Relaxed structures: CsK2ScP2O8

In CsK2ScP2O8, one K atom in 4 was replaced by Na, Ca or Sr. All runs used one cell of 28 atoms, in which the atoms and the lattice relaxed.

CsK2ScP2O8 (P-3m1), relaxed in r2SCAN+D3(BJ)-ATM:
{"group": "P-3m1", "cell": {"a": 5.496, "c": 7.801}, "sites": [["Cs", "1a", 0, 0, 0], ["K", "2d", "1/3", "2/3", 0.2586], ["O", "2d", "1/3", "2/3", 0.9154], ["O", "6i", 0.1806, 0.3612, 0.6527], ["P", "2d", "1/3", "2/3", 0.7217], ["Sc", "1b", 0, 0, 0.5]]}

Na substituting for K in CsK2ScP2O8 (P-3m1), 1 in 4, relaxed in r2SCAN:
28
Lattice="5.4713 0 0 -2.7356 4.7383 0 0 0 15.6083" pbc="T T T"
Cs 2.734 4.735 0.015
O 2.734 1.576 0.606
Na -0.002 3.155 1.86
P 2.734 1.576 2.115
O 3.808 0.583 2.649
O 1.337 1.141 2.649
O 3.056 3.003 2.649
Sc 2.734 4.735 3.828
O -0.124 1.702 5.039
O 1.318 3.776 5.039
O -1.2 3.988 5.039
P -0.002 3.155 5.563
K 2.734 1.576 5.812
O -0.002 3.155 7.08
Cs 2.734 4.735 7.787
O 2.734 1.576 8.512
K -0.002 3.155 9.783
P 2.734 1.576 10.025
O 1.475 0.849 10.561
O 3.992 0.849 10.561
O 2.734 3.029 10.561
Sc 2.734 4.735 11.767
O -0.002 1.705 12.976
O -1.258 3.881 12.976
O 1.254 3.88 12.976
P -0.002 3.155 13.521
K 2.734 1.576 13.593
O -0.002 3.155 15.036

Na substituting for K in CsK2ScP2O8 (P-3m1), 1 in 4, relaxed in PBEsol:
28
Lattice="5.468 0 0 -2.734 4.7354 0 0 0 15.4778" pbc="T T T"
Cs 2.732 4.732 0.013
O 2.732 1.575 0.568
Na -0.002 3.153 1.876
P 2.732 1.575 2.084
O 3.819 0.587 2.625
O 1.333 1.127 2.625
O 3.043 3.01 2.625
Sc 2.732 4.732 3.801
O -0.121 1.693 5.008
O 1.322 3.78 5.008
O -1.207 3.986 5.008
P -0.002 3.153 5.54
K 2.732 1.575 5.729
O -0.002 3.153 7.062
Cs 2.732 4.732 7.721
O 2.732 1.575 8.399
K -0.002 3.153 9.735
P 2.732 1.575 9.917
O 1.468 0.845 10.461
O 3.996 0.845 10.461
O 2.732 3.034 10.461
Sc 2.732 4.732 11.664
O -0.002 1.696 12.87
O -1.264 3.882 12.87
O 1.26 3.882 12.87
K 2.732 1.575 13.449
P -0.002 3.153 13.422
O -0.002 3.153 14.942

Na substituting for K in CsK2ScP2O8 (P-3m1), 1 in 4, relaxed in r2SCAN+D3(BJ)-ATM:
28
Lattice="5.4605 0 0 -2.7302 4.7289 0 0 0 15.4893" pbc="T T T"
Cs 2.728 4.725 0.016
O 2.728 1.573 0.582
Na -0.002 3.149 1.864
P 2.728 1.573 2.09
O 3.796 0.576 2.626
O 1.331 1.146 2.626
O 3.057 2.996 2.626
Sc 2.728 4.725 3.799
O -0.125 1.697 5.006
O 1.316 3.768 5.006
O -1.198 3.981 5.006
P -0.002 3.149 5.533
K 2.728 1.573 5.751
O -0.002 3.149 7.047
Cs 2.728 4.725 7.728
O 2.728 1.573 8.424
K -0.002 3.149 9.724
P 2.728 1.573 9.935
O 1.472 0.847 10.474
O 3.985 0.847 10.474
O 2.728 3.024 10.474
Sc 2.728 4.725 11.677
O -0.002 1.701 12.881
O -1.256 3.873 12.881
O 1.252 3.873 12.881
P -0.002 3.149 13.43
K 2.728 1.573 13.465
O -0.002 3.149 14.943

Ca substituting for K in CsK2ScP2O8 (P-3m1), 1 in 4, spin-polarized, relaxed in r2SCAN:
28
Lattice="5.6125 0 -0.0014 -2.8062 4.863 0.0013 -0.0038 0.0018 14.896" pbc="T T T"
Cs 5.596 0.001 0.013
O 2.798 1.628 0.402
P 2.791 1.625 1.902
Ca -0.019 3.245 2.091
O 1.353 1.36 2.447
O 3.735 0.511 2.455
O 3.278 2.998 2.46
Sc 5.597 0.009 3.669
O -0.256 1.843 4.683
O 1.338 3.756 4.714
O -1.116 4.178 4.696
P -0.015 3.254 5.277
K 2.796 1.633 5.481
O -0.028 3.241 6.785
Cs 5.595 0.008 7.453
O 2.784 1.624 8.08
K -0.02 3.249 9.547
P 2.786 1.627 9.591
O 1.525 0.9 10.141
O 4.048 0.899 10.139
O 2.787 3.085 10.136
Sc 5.593 0.005 11.308
O -0.02 1.794 12.53
O -1.277 3.972 12.528
O 1.237 3.971 12.526
K 2.786 1.625 12.742
P -0.02 3.246 13.073
O -0.018 3.248 14.612

Ca substituting for K in CsK2ScP2O8 (P-3m1), 1 in 4, spin-polarized, relaxed in PBEsol:
28
Lattice="5.5641 0.0008 -0.0022 -2.7813 4.8236 0.0023 -0.0058 0.0038 14.9592" pbc="T T T"
O 2.775 1.614 0.395
P 2.767 1.609 1.903
Ca -0.019 3.217 2.022
O 1.318 1.345 2.45
O 3.716 0.486 2.458
O 3.261 2.989 2.466
Sc 5.549 0.007 3.661
O -0.199 1.794 4.762
O 1.334 3.795 4.799
O -1.163 4.121 4.773
P -0.015 3.23 5.344
K 2.772 1.622 5.499
O -0.033 3.217 6.861
Cs 5.546 0.012 7.502
O 2.757 1.615 8.102
K -0.021 3.225 9.548
P 2.761 1.617 9.619
O 1.497 0.886 10.176
O 4.027 0.886 10.17
O 2.762 3.078 10.172
Sc 5.543 0.008 11.344
O -0.022 1.764 12.583
O -1.285 3.952 12.583
O 1.241 3.952 12.579
K 2.76 1.615 12.786
P -0.021 3.223 13.121
O -0.019 3.224 14.667
Cs 5.542 0.004 14.948

Ca substituting for K in CsK2ScP2O8 (P-3m1), 1 in 4, spin-polarized, relaxed in r2SCAN+D3(BJ)-ATM:
28
Lattice="5.5997 0.0003 -0.0009 -2.7996 4.8496 0.0002 -0.0025 -0.0008 14.7996" pbc="T T T"
Cs 5.583 0.003 0.012
O 2.789 1.627 0.389
P 2.785 1.62 1.888
Ca -0.019 3.233 2.096
O 3.733 0.512 2.44
O 1.351 1.348 2.437
O 3.266 2.992 2.45
Sc 5.586 0.007 3.645
O -0.252 1.835 4.658
O 1.335 3.748 4.688
O -1.116 4.163 4.674
P -0.015 3.243 5.257
K 2.791 1.628 5.426
O -0.025 3.23 6.762
Cs 5.584 0.007 7.408
O 2.779 1.62 8.002
P 2.781 1.62 9.511
K -0.018 3.237 9.498
O 1.522 0.893 10.062
O 4.042 0.893 10.058
O 2.782 3.075 10.06
Sc 5.581 0.004 11.231
O -0.02 1.788 12.45
O -1.275 3.962 12.45
O 1.236 3.962 12.447
K 2.78 1.621 12.647
P -0.019 3.237 12.994
O -0.018 3.238 14.533

Sr substituting for K in CsK2ScP2O8 (P-3m1), 1 in 4, spin-polarized, relaxed in r2SCAN:
28
Lattice="5.5767 -0.0138 -0.0245 -2.8003 4.8227 0.0245 -0.0677 0.0391 15.3783" pbc="T T T"
O 2.863 1.553 0.437
P 2.738 1.625 1.936
Sr -0.037 3.227 2.131
O 1.42 0.942 2.405
O 2.67 3.108 2.405
O 3.948 0.926 2.615
Sc -2.771 4.806 3.846
O -0.967 3.764 4.525
O 0.199 1.641 5.149
O 1.454 3.816 5.149
P 0.091 3.154 5.489
K 2.908 1.527 5.737
O -0.278 3.367 6.939
Cs 5.52 0.019 7.776
O 2.657 1.672 8.387
K -0.095 3.261 9.786
P 2.692 1.652 9.9
O 3.963 0.918 10.407
O 1.443 0.92 10.46
O 2.702 3.099 10.46
Sc 5.484 0.04 11.611
O -0.108 1.819 12.852
O -1.368 3.996 12.901
O 1.148 3.993 12.852
K 2.687 1.655 13.17
P -0.101 3.264 13.408
O -0.07 3.246 14.941
Cs 5.471 0.047 15.26

Sr substituting for K in CsK2ScP2O8 (P-3m1), 1 in 4, spin-polarized, relaxed in PBEsol:
28
Lattice="5.5593 -0.0046 -0.0215 -2.7836 4.8121 0.0215 -0.0601 0.0347 15.2241" pbc="T T T"
O 2.86 1.554 0.408
P 2.736 1.625 1.912
Sr -0.036 3.226 2.129
O 1.411 0.94 2.391
O 2.667 3.115 2.391
O 3.952 0.923 2.602
Sc -2.756 4.796 3.793
O -1.002 3.783 4.509
O 0.181 1.643 5.072
O 1.443 3.829 5.072
P 0.084 3.157 5.446
K 2.894 1.534 5.646
O -0.251 3.35 6.911
Cs 5.52 0.018 7.695
O 2.657 1.671 8.255
K -0.073 3.247 9.733
P 2.7 1.646 9.775
O 1.448 0.908 10.344
O 3.978 0.908 10.282
O 2.713 3.099 10.344
Sc 5.479 0.041 11.495
O -0.095 1.803 12.731
O 1.167 3.989 12.731
O -1.358 3.989 12.785
K 2.691 1.652 13.014
P -0.085 3.254 13.293
O -0.05 3.234 14.833
Cs 5.456 0.055 15.115

Sr substituting for K in CsK2ScP2O8 (P-3m1), 1 in 4, spin-polarized, relaxed in r2SCAN+D3(BJ)-ATM:
28
Lattice="5.5641 -0.013 -0.0234 -2.7933 4.8121 0.0234 -0.0652 0.0376 15.2698" pbc="T T T"
O 2.853 1.552 0.419
P 2.734 1.621 1.917
Sr -0.034 3.219 2.133
O 1.42 0.938 2.393
O 2.668 3.1 2.393
O 3.944 0.923 2.595
Sc -2.765 4.796 3.82
O -0.975 3.762 4.513
O 0.194 1.641 5.112
O 1.447 3.811 5.112
P 0.088 3.148 5.465
K 2.898 1.526 5.674
O -0.266 3.353 6.918
Cs 5.51 0.018 7.721
O 2.653 1.668 8.303
K -0.089 3.251 9.729
P 2.691 1.646 9.815
O 3.961 0.913 10.321
O 1.445 0.914 10.379
O 2.701 3.091 10.379
Sc 5.474 0.039 11.527
O -0.107 1.813 12.761
O -1.365 3.987 12.814
O 1.147 3.985 12.761
K 2.682 1.651 13.062
P -0.099 3.256 13.319
O -0.065 3.237 14.852
Cs 5.459 0.048 15.157
